Relaxed structures: CdCr2S4

In CdCr2S4, the spins of the Cr atoms were started parallel, alternating in sign from one plane of Cr to the next, or absent. The atoms, the lattice and the sizes of the moments relaxed in each state.

CdCr2S4 (Fd-3m), spins ferromagnetic, relaxed in PBE (GPAW):
{"group": "Fd-3m", "origin": 2, "cell": {"a": 10.302}, "sites": [["Cd", "8b", 0.125, 0.125, 0.625], ["Cr", "16c", 0, 0, 0], ["S", "32e", 0.0159, 0.0159, 0.2341]]}

CdCr2S4 (started in Fd-3m), spins alternating (001) planes, relaxed in PBE (GPAW):
{"group": "I4_1/amd", "origin": 2, "cell": {"a": 7.286, "c": 10.264}, "sites": [["Cd", "4a", 0, 0.25, 0.875], ["Cr", "8d", 0, 0, 0.5], ["S", "16h", 0, 0.0319, 0.2648]]}

CdCr2S4 (Fd-3m), no spin, relaxed in PBE (GPAW):
{"group": "Fd-3m", "origin": 2, "cell": {"a": 10.085}, "sites": [["Cd", "8a", 0.125, 0.125, 0.125], ["Cr", "16d", 0, 0, 0.5], ["S", "32e", 0.0164, 0.0164, 0.7336]]}
